Relaxed structures: Ag2In2SiS6

One point defect at a time was put into Ag2In2SiS6: S vacancy (site 1 of 6); Si-on-S antisite (site 2 of 6); S vacancy (site 5 of 6). The perfect cell has 44 atoms. Its lattice was held, and the atoms relaxed.

Ag2In2SiS6 (Cc), relaxed in HSE06:
{"group": "Cc", "cell": {"a": 12.297, "b": 7.273, "c": 12.272, "beta": 109.14}, "sites": [["Ag", "4a", 0.2961, 0.2022, 0.8469], ["Ag", "4a", 0.4966, 0.4138, 0.497], ["In", "4a", 0.1561, 0.44, 0.4967], ["In", "4a", 0.4793, 0.0941, 0.195], ["S", "4a", 0.0427, 0.2638, 0.199], ["S", "4a", 0.1027, 0.2742, 0.8809], ["S", "4a", 0.2765, 0.0327, 0.1819], ["S", "4a", 0.2924, 0.4921, 0.6959], ["S", "4a", 0.2924, 0.2516, 0.4341], ["S", "4a", 0.4883, 0.235, 0.014], ["Si", "4a", 0.2247, 0.2732, 0.252]]}

Ag2In2SiS6 (Cc), relaxed in PBEsol:
{"group": "Cc", "cell": {"a": 12.125, "b": 7.082, "c": 12.079, "beta": 109.72}, "sites": [["Ag", "4a", 0.003, 0.0958, 0.9997], ["Ag", "4a", 0.2051, 0.2888, 0.6587], ["In", "4a", 0.0236, 0.3989, 0.3064], ["In", "4a", 0.3426, 0.0646, 0.004], ["S", "4a", 0.0152, 0.2557, 0.4911], ["S", "4a", 0.2014, 0.0054, 0.8007], ["S", "4a", 0.2023, 0.2635, 0.0611], ["S", "4a", 0.229, 0.4781, 0.3251], ["S", "4a", 0.3942, 0.2358, 0.6169], ["S", "4a", 0.4605, 0.2406, 0.2961], ["Si", "4a", 0.2754, 0.2338, 0.2467]]}

A neutral S vacancy (site 1 of 6) in Ag2In2SiS6 (Cc), 44-atom cell, relaxed in HSE06:
43
Lattice="0 -7.2735 0 2.0967 3.6367 11.5983 -12.297 0 -0.03" pbc="T T T"
Ag -0.02 -6.613 0.038
In -8.08 -6.795 0.088
Ag -6.249 -3.005 0.145
S -10.049 -5.383 0.63
S -3.964 -1.845 0.776
S -1.828 -5.265 1.35
S -8.012 -1.592 1.417
Ag -10.564 -1.904 1.699
Ag -4.334 -5.856 1.877
Si -10.006 -5.461 2.746
Si -3.926 -1.996 2.899
S -7.946 -5.411 3.263
S -11.147 0.169 3.43
In -1.012 -4.271 3.471
S -10.902 -3.699 3.544
S -1.89 -1.891 3.496
S -4.887 -3.757 3.563
In -7.511 -0.674 3.732
S -4.963 -0.317 3.713
In -9.84 -0.555 5.516
S -1.785 -5.342 5.568
Ag -7.982 -4.996 5.734
In -3.882 -4.052 5.819
Ag -1.789 -0.62 5.785
S 0.456 -1.824 6.456
S -5.723 1.77 6.625
S -9.913 1.503 7.071
S -3.588 -1.994 7.176
Ag -0.093 2.144 7.473
Ag -5.747 -1.515 8.282
Si 0.456 -1.662 8.574
Si -5.739 2.029 8.726
S -9.851 -1.742 9.243
S -0.678 0.01 9.224
S -6.859 -3.564 9.337
In -9.196 0.67 9.282
S -0.459 -3.425 9.391
In -2.886 -2.958 9.376
S -3.737 1.947 9.38
S -6.726 0.347 9.586
S -10.113 1.731 11.326
S -3.836 -1.91 11.426
In 0.061 0.437 11.585

A neutral S vacancy (site 1 of 6) in Ag2In2SiS6 (Cc), 44-atom cell, relaxed in PBEsol:
43
Lattice="0 -7.0816 0 2.0126 3.5408 11.3659 -12.1246 0 0.0286" pbc="T T T"
Ag -0.013 -6.385 0.003
In -2.02 -3.085 0.016
In -7.988 -6.59 0.132
Ag -6.139 -2.858 0.114
S -9.958 -5.151 0.614
S -3.946 -1.68 0.726
S -1.826 -5.204 1.312
S -7.923 -1.626 1.402
Ag -10.417 -1.798 1.778
Ag -4.266 -5.677 1.89
Si -9.871 -5.275 2.731
Si -3.872 -1.901 2.846
S -7.794 -5.253 3.19
In -0.978 -4.217 3.432
S -1.813 -1.815 3.375
S -11.065 0.177 3.391
S -4.88 -3.66 3.462
S -10.724 -3.529 3.607
In -7.399 -0.709 3.718
S -4.872 -0.238 3.733
S -1.769 -5.265 5.533
In -9.745 -0.574 5.471
Ag -7.93 -4.98 5.628
In -3.882 -3.981 5.724
Ag -1.793 -0.663 5.651
S 0.361 -1.868 6.286
S -5.709 1.597 6.476
S -3.594 -1.864 7.003
S -9.861 1.54 6.972
Ag -0.167 2.023 7.426
Ag -5.664 -1.504 8.206
Si 0.404 -1.659 8.4
Si -5.695 1.939 8.571
S -0.785 -0.005 9.027
S -6.864 -3.472 9.143
S -9.706 -1.728 9.061
In -2.876 -2.806 9.218
In -9.083 0.695 9.162
S -3.668 1.879 9.155
S -0.473 -3.399 9.302
S -6.634 0.29 9.54
S -9.996 1.742 11.219
S -3.817 -1.792 11.292

A neutral S vacancy (site 1 of 6) in Ag2In2SiS6 (Cc), 44-atom cell, relaxed in r2SCAN:
43
Lattice="0 -7.202 0 2.067 3.601 11.5381 -12.2535 0 -0.0061" pbc="T T T"
In -8.063 -6.721 0.109
Ag -0.009 -6.549 0.053
Ag -6.225 -2.964 0.151
S -10.029 -5.287 0.64
S -3.964 -1.762 0.759
S -1.824 -5.241 1.344
S -7.982 -1.604 1.435
Ag -10.53 -1.849 1.714
Ag -4.319 -5.775 1.87
Si -9.964 -5.383 2.757
Si -3.903 -1.935 2.882
S -7.896 -5.35 3.249
S -1.856 -1.841 3.447
S -11.121 0.18 3.438
In -0.992 -4.232 3.462
S -4.895 -3.692 3.52
S -10.84 -3.625 3.583
S -4.919 -0.266 3.738
In -7.46 -0.687 3.76
In -9.813 -0.579 5.526
S -1.797 -5.303 5.551
Ag -8.003 -4.932 5.71
In -3.907 -4.023 5.786
Ag -1.78 -0.624 5.76
S 0.423 -1.86 6.417
S -5.75 1.714 6.584
S -3.59 -1.944 7.122
S -9.92 1.518 7.053
Ag -0.143 2.063 7.461
Ag -5.726 -1.517 8.255
Si 0.435 -1.689 8.535
Si -5.738 1.983 8.688
S -9.82 -1.747 9.203
S -0.736 -0.028 9.17
S -6.876 -3.544 9.291
In -2.883 -2.913 9.33
In -9.172 0.674 9.256
S -3.725 1.907 9.307
S -0.465 -3.444 9.384
S -6.708 0.313 9.588
S -10.097 1.721 11.308
S -3.838 -1.873 11.388
In 0.017 0.441 11.528

A neutral Si-on-S antisite (site 2 of 6) in Ag2In2SiS6 (Cc), 44-atom cell, relaxed in HSE06:
44
Lattice="0 -7.2735 0 2.0967 3.6367 11.5983 -12.297 0 -0.03" pbc="T T T"
In -8.041 -6.746 0.048
In -2.077 -3.054 0.045
S -10.012 -5.442 0.743
Si -4.082 -1.518 0.682
S -1.753 -5.286 1.29
S -7.859 -1.558 1.398
Ag -4.096 -6.271 1.618
Ag -10.412 -2.153 1.754
Si -9.937 -5.609 2.857
Si -3.887 -2.065 2.938
S -7.911 -5.505 3.475
In -1.042 -4.343 3.469
S -1.82 -1.942 3.48
S -10.954 -0.07 3.497
S -10.891 -3.879 3.65
S -4.857 -3.812 3.568
In -7.114 -0.609 3.587
S -4.681 -0.255 3.842
S -1.804 -5.373 5.605
S -7.959 -1.697 5.642
Ag -8.147 -4.25 5.823
Ag -1.924 -0.659 5.822
In -10.105 -0.448 5.823
In -3.929 -4.111 5.855
S 0.302 -1.884 6.53
S -5.895 1.838 6.587
S -3.74 -2.009 7.174
S -9.896 1.623 7.167
Ag -6.246 -1.436 7.563
Ag -0.136 2.087 7.57
Si 0.39 -1.687 8.642
Si -5.783 2.011 8.685
S -9.876 -1.753 9.216
S -6.797 -3.536 9.34
S -0.697 -0.002 9.257
In -9.162 0.654 9.338
S -3.732 1.953 9.264
In -2.951 -2.887 9.351
S -0.535 -3.436 9.469
S -6.682 0.262 9.515
S -3.81 -1.805 11.436
S -9.991 1.686 11.406
Ag -4.209 0.723 11.494
Ag -10.149 -3.026 11.565

A neutral Si-on-S antisite (site 2 of 6) in Ag2In2SiS6 (Cc), 44-atom cell, relaxed in PBEsol:
44
Lattice="0 -7.0816 0 2.0126 3.5408 11.3659 -12.1246 0 0.0286" pbc="T T T"
In -7.941 -6.512 0.093
In -2.121 -2.885 0.07
Si -4.164 -1.362 0.644
S -9.928 -5.182 0.72
S -1.757 -5.19 1.23
S -7.827 -1.57 1.384
Ag -4.064 -6.06 1.761
Ag -10.299 -2.033 1.821
Si -9.809 -5.4 2.834
Si -3.846 -2.031 2.847
S -1.76 -1.85 3.347
S -7.757 -5.305 3.383
In -1.016 -4.262 3.414
S -4.738 -3.853 3.438
S -10.875 -0.042 3.452
In -7.042 -0.623 3.562
S -10.718 -3.687 3.71
S -4.617 -0.286 3.906
S -1.738 -5.312 5.564
S -7.859 -1.703 5.637
Ag -8.069 -4.185 5.708
Ag -1.907 -0.722 5.665
In -3.883 -4.075 5.781
In -10.018 -0.459 5.78
S 0.228 -1.948 6.36
S -5.905 1.705 6.421
S -3.737 -1.899 7.006
S -9.808 1.657 7.069
Ag -6.186 -1.459 7.505
Ag -0.157 1.967 7.505
Si 0.347 -1.692 8.471
Si -5.731 1.931 8.515
S -9.723 -1.725 9.041
S -3.653 1.894 8.998
S -0.826 -0.042 9.052
S -6.799 -3.442 9.153
In -2.902 -2.727 9.199
In -9.038 0.689 9.238
S -0.523 -3.431 9.378
S -6.571 0.192 9.435
Ag -4.211 0.784 11.232
S -3.77 -1.684 11.31
S -9.905 1.716 11.292
Ag -10.055 -2.873 11.372

A neutral Si-on-S antisite (site 2 of 6) in Ag2In2SiS6 (Cc), 44-atom cell, relaxed in r2SCAN:
44
Lattice="0 -7.202 0 2.067 3.601 11.5381 -12.2535 0 -0.0061" pbc="T T T"
Ag -12.197 -6.591 0.001
In -8.026 -6.648 0.062
In -2.108 -2.994 0.05
S -10 -5.324 0.742
Si -4.124 -1.481 0.697
S -1.751 -5.257 1.277
S -7.863 -1.559 1.398
Ag -4.09 -6.222 1.651
Ag -10.391 -2.087 1.772
Si -9.904 -5.509 2.857
Si -3.862 -2.036 2.932
S -7.867 -5.418 3.444
S -1.787 -1.894 3.45
In -1.026 -4.306 3.458
S -4.814 -3.814 3.52
S -10.954 -0.034 3.483
In -7.093 -0.605 3.585
S -10.837 -3.789 3.69
S -4.661 -0.255 3.898
S -1.79 -5.341 5.599
S -7.947 -1.688 5.644
Ag -8.152 -4.207 5.805
In -3.938 -4.104 5.84
Ag -1.918 -0.667 5.804
In -10.108 -0.449 5.814
S 0.277 -1.929 6.489
S -5.93 1.778 6.541
S -3.749 -1.966 7.128
S -9.881 1.634 7.156
Ag -6.248 -1.45 7.544
Ag -0.153 2.034 7.548
Si 0.378 -1.709 8.602
Si -5.779 1.967 8.638
S -3.711 1.919 9.148
S -9.835 -1.763 9.172
S -0.745 -0.036 9.197
S -6.812 -3.514 9.29
In -2.937 -2.836 9.31
In -9.124 0.649 9.323
S -0.53 -3.449 9.463
S -6.645 0.226 9.521
S -3.804 -1.756 11.404
Ag -4.171 0.776 11.437
S -9.982 1.681 11.384

A neutral S vacancy (site 5 of 6) in Ag2In2SiS6 (Cc), 44-atom cell, relaxed in HSE06:
43
Lattice="0 -7.2735 0 2.0967 3.6367 11.5983 -12.297 0 -0.03" pbc="T T T"
In -8.125 -6.814 0.04
In -1.889 -3.273 0.003
Ag -0.057 -6.821 0.143
Ag -6.109 -2.968 0.064
S -3.811 -1.867 0.738
S -10.12 -5.583 0.839
Ag -10.326 -2.571 1.243
S -1.723 -5.287 1.438
S -7.913 -1.623 1.376
Ag -4.247 -5.768 1.764
Si -3.747 -1.965 2.854
Si -9.92 -5.538 2.964
S -7.835 -5.457 3.358
In -0.898 -4.254 3.548
S -4.798 -3.674 3.526
S -1.72 -1.873 3.47
In -7.16 -0.614 3.528
S -10.78 -3.678 3.567
S -4.696 -0.222 3.635
S -10.92 0.148 3.888
Ag -7.599 -3.942 5.375
S -1.856 -5.404 5.539
S -7.913 -1.529 5.676
In -3.934 -4.071 5.834
Ag -1.853 -0.738 5.85
In -10.022 -0.145 6.214
S 0.398 -1.83 6.589
S -5.884 1.839 6.557
S -3.718 -1.999 7.178
Ag -6.197 -1.395 7.589
Ag -0.818 1.88 7.796
Si 0.355 -1.809 8.691
Si -5.85 2.016 8.682
In -9.294 0.574 8.905
S -6.844 -3.504 9.297
S -3.825 1.927 9.311
In -3.044 -2.936 9.376
S -9.992 -1.84 9.436
S -0.808 -0.149 9.367
S -0.625 -3.529 9.499
S -6.826 0.292 9.457
S -10.007 1.623 11.126
S -3.889 -1.901 11.456

A neutral S vacancy (site 5 of 6) in Ag2In2SiS6 (Cc), 44-atom cell, relaxed in PBEsol:
43
Lattice="0 -7.0816 0 2.0126 3.5408 11.3659 -12.1246 0 0.0286" pbc="T T T"
In -1.891 -3.169 0.04
In -8.008 -6.595 0.072
Ag -0.061 -6.585 0.147
Ag -6.002 -2.82 0.053
S -3.795 -1.699 0.699
S -10.021 -5.336 0.8
Ag -10.176 -2.52 1.249
S -7.821 -1.646 1.347
S -1.736 -5.223 1.427
Ag -4.207 -5.565 1.825
Si -3.699 -1.861 2.814
Si -9.784 -5.332 2.928
S -7.685 -5.286 3.253
S -4.803 -3.561 3.443
S -1.651 -1.779 3.369
In -0.846 -4.17 3.511
In -7.064 -0.646 3.51
S -10.589 -3.465 3.588
S -4.624 -0.146 3.684
S -10.847 0.164 3.802
Ag -7.466 -3.865 5.273
S -1.869 -5.351 5.445
S -7.844 -1.527 5.665
Ag -1.862 -0.797 5.747
In -3.932 -3.989 5.751
In -9.95 -0.096 6.131
S 0.346 -1.845 6.403
S -5.872 1.673 6.415
S -3.731 -1.873 7.041
Ag -6.168 -1.404 7.53
Ag -0.978 1.717 7.688
Si 0.33 -1.833 8.51
Si -5.8 1.928 8.536
In -9.187 0.624 8.785
S -6.845 -3.407 9.104
S -3.753 1.872 9.109
In -2.961 -2.778 9.232
S -0.948 -0.251 9.213
S -9.834 -1.807 9.29
S -0.59 -3.572 9.352
S -6.75 0.228 9.397
S -9.915 1.642 11.01
S -3.846 -1.778 11.317

A neutral S vacancy (site 5 of 6) in Ag2In2SiS6 (Cc), 44-atom cell, relaxed in r2SCAN:
43
Lattice="0 -7.202 0 2.067 3.601 11.5381 -12.2535 0 -0.0061" pbc="T T T"
In -8.104 -6.743 0.046
In -1.903 -3.225 0.016
Ag -6.078 -2.939 0.079
Ag -0.057 -6.743 0.175
S -3.813 -1.78 0.732
S -10.092 -5.474 0.823
Ag -10.307 -2.483 1.262
S -1.724 -5.253 1.444
S -7.885 -1.636 1.381
Ag -4.244 -5.672 1.775
Si -3.73 -1.898 2.849
Si -9.879 -5.447 2.948
S -7.792 -5.383 3.332
S -1.695 -1.81 3.441
In -0.868 -4.195 3.539
S -4.811 -3.603 3.497
In -7.127 -0.62 3.536
S -10.711 -3.587 3.591
S -4.669 -0.17 3.674
S -10.91 0.163 3.84
Ag -7.575 -3.915 5.383
S -1.869 -5.362 5.5
S -7.92 -1.52 5.682
In -3.955 -4.034 5.808
Ag -1.857 -0.726 5.852
In -10.029 -0.108 6.185
S 0.38 -1.842 6.542
S -5.888 1.757 6.523
S -3.725 -1.952 7.151
Ag -6.208 -1.428 7.573
Ag -0.891 1.752 7.756
Si 0.352 -1.842 8.647
Si -5.838 1.954 8.65
In -9.267 0.595 8.871
S -6.859 -3.498 9.242
In -3.004 -2.902 9.34
S -0.878 -0.225 9.343
S -3.804 1.879 9.254
S -0.598 -3.581 9.45
S -9.95 -1.828 9.407
S -6.81 0.247 9.464
S -9.998 1.633 11.099
S -3.882 -1.876 11.417
